Relaxed structures: InBi

In InBi, one Bi atom in 18 was replaced by Sn or Te. All runs used one cell of 36 atoms, in which the atoms and the lattice relaxed.

InBi (P63mc), relaxed in r2SCAN (VASP):
{"group": "P6_3mc", "cell": {"a": 4.767, "c": 7.844}, "sites": [["Bi", "2b", "1/3", "2/3", 0.125], ["In", "2b", "1/3", "2/3", 0.4993]]}

InBi (started in P63mc), relaxed in mBEEF (VASP):
{"group": "P3m1", "cell": {"a": 4.766, "c": 7.823}, "sites": [["Bi", "1b", "1/3", "2/3", 0.3754], ["Bi", "1c", "2/3", "1/3", 0.8753], ["In", "1b", "1/3", "2/3", 0.0002], ["In", "1c", "2/3", "1/3", 0.5004]]}

Sn substituting for Bi in InBi (P63mc), 1 in 18, relaxed in r2SCAN (VASP):
{"group": "R3m", "cell": {"a": 14.242, "c": 23.581}, "sites": [["Bi", "3a", 0, 0, 0.3198], ["Bi", "3a", 0, 0, 0.9866], ["Bi", "9b", 0.1099, 0.2198, 0.8198], ["Bi", "9b", 0.1102, 0.5551, 0.1534], ["Bi", "9b", 0.1107, 0.5553, 0.8203], ["Bi", "18c", 0.0004, 0.3356, 0.3193], ["In", "3a", 0, 0, 0.1111], ["In", "3a", 0, 0, 0.4442], ["In", "3a", 0, 0, 0.772], ["In", "9b", 0.1068, 0.2136, 0.6113], ["In", "9b", 0.1101, 0.5551, 0.945], ["In", "9b", 0.1105, 0.5553, 0.6106], ["In", "18c", 0.0003, 0.3341, 0.4437], ["Sn", "3a", 0, 0, 0.6528]]}

Sn substituting for Bi in InBi (P63mc), 1 in 18, relaxed in PBEsol (Quantum ESPRESSO):
{"group": "R3m", "cell": {"a": 14.171, "c": 23.424}, "sites": [["Bi", "3a", 0, 0, 0.32], ["Bi", "3a", 0, 0, 0.653], ["Bi", "9b", 0.1098, 0.2196, 0.1532], ["Bi", "9b", 0.1101, 0.5551, 0.4866], ["Bi", "9b", 0.1107, 0.5553, 0.1536], ["Bi", "18c", 0.0005, 0.3361, 0.6526], ["In", "3a", 0, 0, 0.1055], ["In", "3a", 0, 0, 0.4446], ["In", "3a", 0, 0, 0.7776], ["In", "9b", 0.1067, 0.2134, 0.9444], ["In", "9b", 0.1099, 0.555, 0.2785], ["In", "9b", 0.1106, 0.5553, 0.9441], ["In", "18c", 0.0003, 0.3342, 0.7771], ["Sn", "3a", 0, 0, 0.9861]]}

Sn substituting for Bi in InBi (P63mc), 1 in 18, relaxed in mBEEF (VASP):
{"group": "R3m", "cell": {"a": 14.209, "c": 23.542}, "sites": [["Bi", "3a", 0, 0, 0.3195], ["Bi", "3a", 0, 0, 0.9865], ["Bi", "9b", 0.1101, 0.2201, 0.8202], ["Bi", "9b", 0.1104, 0.5552, 0.1533], ["Bi", "9b", 0.1107, 0.5553, 0.8201], ["Bi", "18c", 0.0007, 0.3359, 0.3193], ["In", "3a", 0, 0, 0.1108], ["In", "3a", 0, 0, 0.4439], ["In", "3a", 0, 0, 0.7731], ["In", "9b", 0.1067, 0.2134, 0.611], ["In", "9b", 0.1102, 0.5551, 0.9446], ["In", "9b", 0.1103, 0.5551, 0.6109], ["In", "18c", 0.0004, 0.3328, 0.777], ["Sn", "3a", 0, 0, 0.6538]]}

Sn substituting for Bi in InBi (P63mc), 1 in 18, relaxed in HSE06 (VASP):
{"group": "R3m", "cell": {"a": 14.258, "c": 23.476}, "sites": [["Bi", "3a", 0, 0, 0.3201], ["Bi", "3a", 0, 0, 0.653], ["Bi", "9b", 0.1099, 0.555, 0.4869], ["Bi", "9b", 0.1099, 0.2199, 0.1533], ["Bi", "9b", 0.1108, 0.5554, 0.1536], ["Bi", "18c", 0.0003, 0.3354, 0.6526], ["In", "3a", 0, 0, 0.1053], ["In", "3a", 0, 0, 0.4448], ["In", "3a", 0, 0, 0.7775], ["In", "9b", 0.1073, 0.2146, 0.9444], ["In", "9b", 0.1101, 0.5551, 0.2784], ["In", "9b", 0.1111, 0.2222, 0.2773], ["In", "18c", 0.0001, 0.3339, 0.777], ["Sn", "3a", 0, 0, 0.986]]}

Te substituting for Bi in InBi (P63mc), 1 in 18, relaxed in r2SCAN (VASP):
{"group": "R3m", "cell": {"a": 14.351, "c": 23.483}, "sites": [["Bi", "3a", 0, 0, 0.3189], ["Bi", "3a", 0, 0, 0.652], ["Bi", "9b", 0.1092, 0.5546, 0.8178], ["Bi", "9b", 0.1102, 0.2204, 0.8201], ["Bi", "9b", 0.1108, 0.2216, 0.4855], ["Bi", "18c", 0.002, 0.335, 0.3196], ["In", "3a", 0, 0, 0.114], ["In", "3a", 0, 0, 0.4439], ["In", "3a", 0, 0, 0.7768], ["In", "9b", 0.1067, 0.5533, 0.6119], ["In", "9b", 0.1105, 0.2209, 0.2766], ["In", "9b", 0.1108, 0.2217, 0.6104], ["In", "18c", 0.002, 0.3347, 0.4448], ["Te", "3a", 0, 0, 0.9866]]}

Te substituting for Bi in InBi (P63mc), 1 in 18, relaxed in PBEsol (Quantum ESPRESSO):
{"group": "R3m", "cell": {"a": 14.269, "c": 23.328}, "sites": [["Bi", "3a", 0, 0, 0.3185], ["Bi", "3a", 0, 0, 0.9855], ["Bi", "9b", 0.1091, 0.5546, 0.4841], ["Bi", "9b", 0.1101, 0.2202, 0.487], ["Bi", "9b", 0.1108, 0.2215, 0.1522], ["Bi", "18c", 0.0023, 0.3349, 0.9863], ["In", "3a", 0, 0, 0.1105], ["In", "3a", 0, 0, 0.4434], ["In", "3a", 0, 0, 0.7802], ["In", "9b", 0.1071, 0.5536, 0.279], ["In", "9b", 0.1104, 0.2207, 0.943], ["In", "9b", 0.1109, 0.2217, 0.2772], ["In", "18c", 0.0022, 0.3349, 0.1115], ["Te", "3a", 0, 0, 0.6532]]}

Te substituting for Bi in InBi (P63mc), 1 in 18, relaxed in mBEEF (VASP):
{"group": "R3m", "cell": {"a": 14.344, "c": 23.423}, "sites": [["Bi", "3a", 0, 0, 0.3191], ["Bi", "3a", 0, 0, 0.652], ["Bi", "9b", 0.1095, 0.5548, 0.8184], ["Bi", "9b", 0.1105, 0.221, 0.8189], ["Bi", "9b", 0.1109, 0.2218, 0.4857], ["Bi", "18c", 0.0004, 0.3323, 0.6528], ["In", "3a", 0, 0, 0.1142], ["In", "3a", 0, 0, 0.4444], ["In", "3a", 0, 0, 0.7773], ["In", "9b", 0.1081, 0.554, 0.6108], ["In", "9b", 0.1108, 0.2216, 0.2776], ["In", "9b", 0.1109, 0.2218, 0.6109], ["In", "18c", 0.0008, 0.3336, 0.4448], ["Te", "3a", 0, 0, 0.9864]]}
